Computed properties of Ir3Si2 (P-3m1)

The starting structure is a calculated one from the Open Quantum Materials Database.

The geometry is from r2SCAN (our DFT code, 500 eV cutoff) under symmetry constraints. Values from PBEsol (our DFT code) follow a separate relaxation.

Computing times, on virtual CPUs of a shared AMD EPYC server
Method | k-points | One run
r2SCAN (our DFT code) | 10×10×7 | 31 s on 1 CPU
PBEsol (our DFT code) | 10×10×7 | 15 s on 1 CPU
MS-PBEl (VASP) | 10×10×7 | not given
SCAN (VASP) | 10×10×7 | not given
HSE06 (our DFT code) | 8×8×6 | 54 s on 2 CPUs
RPA@r2SCAN (VASP) | n/a | not given
One run is the wall time to compute the 5-atom cell from scratch, at fixed geometry with those k-points, plus any analysis of its bands, orbitals and charges, which differs between methods. The RPA's time for a cell covers about twenty starts of its program, on the primitive cell and several k-meshes, which count as one run.

The plasma energy is the unscreened one, from the bands' slopes on the Fermi surface, which was sampled on a fine grid of its own, and not on the k-mesh. It is not the plasmon's energy, which is shifted by transitions between bands. Among metals that have been measured, Drude fits to optical data mostly come within 10% of such values for simple and noble metals. They are up to about 40% lower for transition metals and their compounds, and lower still for strongly correlated ones. The mean over directions is a root mean square. Spin-orbit coupling can matter with Ir: in tests on metals with 5d elements, it lowered the plasma energy by 5% typically and 17% at most. The resistivity is only the part that phonons cause in a perfect, ordered crystal, by the Boltzmann equation with harmonic phonons and no thermal expansion. In tests, half of 74 compounds measured 1.1 to 2 times r2SCAN's value, or 1.2 to 2.1 times PBEsol's, in part from their defects. A quarter measured more, carbides often several times as much, and a few about a third less than was computed. Spin-orbit coupling is left out, and can matter with Ir: in tests with Ta, W, Re, Ir and Pt, leaving it out put the resistivity 4 to 36% low. The mean over directions is the inverse of the mean conductivity, and is near a polycrystal's value.

data_Ir3Si2
_symmetry_space_group_name_H-M 'P-3m1'
_symmetry_Int_Tables_number 164
_cell_length_a 3.982
_cell_length_b 3.982
_cell_length_c 5.134
_cell_angle_alpha 90
_cell_angle_beta 90
_cell_angle_gamma 120
loop_
_atom_site_label
_atom_site_fract_x
_atom_site_fract_y
_atom_site_fract_z
Si1 0.6667 0.3333 0.2041
Ir1 0 0 0
Ir2 0.3333 0.6667 0.3268

Method | Formation energy (eV/atom) | Volume per atom (Å³) | Resistivity from phonons at 300 K (mean over directions), in μΩ cm | Drude plasma energy (mean over directions), in eV
r2SCAN | −0.677 | 14.10 | 3.9 | 6.54
PBEsol | −0.647 | 14.01 | 4.0 | 6.38

It has no band gap in r2SCAN, and the states at the Fermi level are mainly Ir d. It has none in HSE06 either.

At 0 K, r2SCAN finds no imaginary vibration in a supercell of 160 atoms. The RPA's numerical error is about 5 meV per atom in a crystal with a clear gap and 15 in one without, or at times three times that, so it doesn't resolve smaller differences. In RPA@r2SCAN (VASP), at the r2SCAN geometry, this crystal's formation energy from the elements is −0.581 eV/atom.